Relaxed structures: FeNiB2

The Fe and Ni atoms of FeNiB2 were arranged in different patterns on the sites that they share. All patterns used one cell of 16 atoms with 8 of these sites, and the atoms and the lattice relaxed.

FeNiB2 (I-4m2), spin-polarized, relaxed in PBEsol (VASP):
{"group": "I-4m2", "cell": {"a": 2.926, "c": 14.555}, "sites": [["B", "4e", 0, 0, 0.1585], ["B", "4f", 0, 0.5, 0.0866], ["Fe", "4f", 0, 0.5, 0.5563], ["Ni", "4e", 0, 0, 0.3013]]}

FeNiB2 (P2/c), spin-polarized, relaxed in PBEsol (VASP):
{"group": "P2/c", "cell": {"a": 4.132, "b": 4.126, "c": 7.562, "beta": 105.97}, "sites": [["B", "4g", 0.168, 0.1127, 0.0777], ["B", "4g", 0.3472, 0.3688, 0.9314], ["Fe", "4g", 0.2972, 0.1334, 0.3641], ["Ni", "4g", 0.1904, 0.3845, 0.647]]}

FeNiB2 (I41md), spin-polarized, relaxed in PBEsol (VASP):
{"group": "I4_1md", "cell": {"a": 2.929, "c": 14.48}, "sites": [["B", "4a", 0, 0, 0.0867], ["B", "4a", 0, 0, 0.409], ["Fe", "4a", 0, 0, 0.9434], ["Ni", "4a", 0, 0, 0.5511]]}

FeNiB2 (Imma), spin-polarized, relaxed in PBEsol (VASP):
{"group": "Imma", "cell": {"a": 2.906, "b": 2.943, "c": 14.51}, "sites": [["B", "4e", 0, 0.25, 0.2124], ["B", "4e", 0, 0.25, 0.5347], ["Fe", "4e", 0, 0.25, 0.0718], ["Ni", "4e", 0, 0.25, 0.6791]]}
